Crystal record: CoRu3Cu2Al6 (I4mm)

CoRu3Cu2Al6 was derived from Rh2CuAl3 (P4/mmm) by replacing Rh by Ru, then replacing 25% of the Ru by Co in an ordered pattern.

VASP relaxed the cell in r2SCAN, with PBE PAW potentials (Al, Co, Cu, Ru_pv), a 500 eV cutoff, Gaussian smearing of 0.1 eV. A copy was also relaxed with PBEsol (VASP) and the machine-learned potential PET-OMat-S.

Computing times, on virtual CPUs of a shared Intel Xeon server
Method | k-points | One run
r2SCAN (VASP) | 7×7×7 | not given
r2SCAN (GPAW) | 7×7×7 | 13 min on 8 CPUs
PBEsol (VASP) | 7×7×7 | not given
mBEEF (VASP) | 7×7×7 | not given
PET-OMat-S | n/a | under 1 s on 1 CPU
One run is the wall time to compute the 12-atom cell from scratch, at fixed geometry with those k-points, plus any analysis of its bands, orbitals and charges, which differs between methods.

The properties listed below are for a state with no moment on Co. The density of states is a broadened average over interpolated bands, and can be 20% or more from the value at the Fermi level itself. A review of the runs doubts the density of states, as the average over energy may be far from the value at the Fermi level itself, and can even change the other way.

The crystal is tetragonal (I4mm). Its primitive cell in POSCAR format:
CoRu3Cu2Al6
1.0
-2.9979 2.9979 0
-2.9979 -2.9979 0
2.9979 0 8.577
Al Cu Co Ru
6 2 1 3
Direct
0.2497 0.7497 0.4995
0.7497 0.2497 0.4995
0.0866 0.5866 0.1733
0.5866 0.0866 0.1733
0.4141 0.9141 0.8282
0.9141 0.4141 0.8282
0.0017 0.0017 0.0033
0.5001 0.5001 0.0003
0.1632 0.1632 0.3264
0.6629 0.6629 0.3258
0.3354 0.3354 0.6708
0.8357 0.8357 0.6714

Property | Method and value
Formation energy (eV/atom) | r2SCAN gives −0.589, PBEsol gives −0.540, PET-OMat-S gives −0.542
Volume per atom (Å³) | r2SCAN gives 12.85, PBEsol gives 12.80, PET-OMat-S gives 13.17
Bulk modulus (GPa) | PET-OMat-S gives 162
Density of states within 0.4 eV of E_F (states/eV per atom) | r2SCAN gives 0.30, PBEsol gives 0.35

It has no band gap in r2SCAN.

At 0 K, PET-OMat-S finds no imaginary vibration in a supercell of 48 atoms. Its r2SCAN energy of mixing from Ru2CuAl3 and Co2CuAl3 in the P4/mmm structure is +10 meV/atom.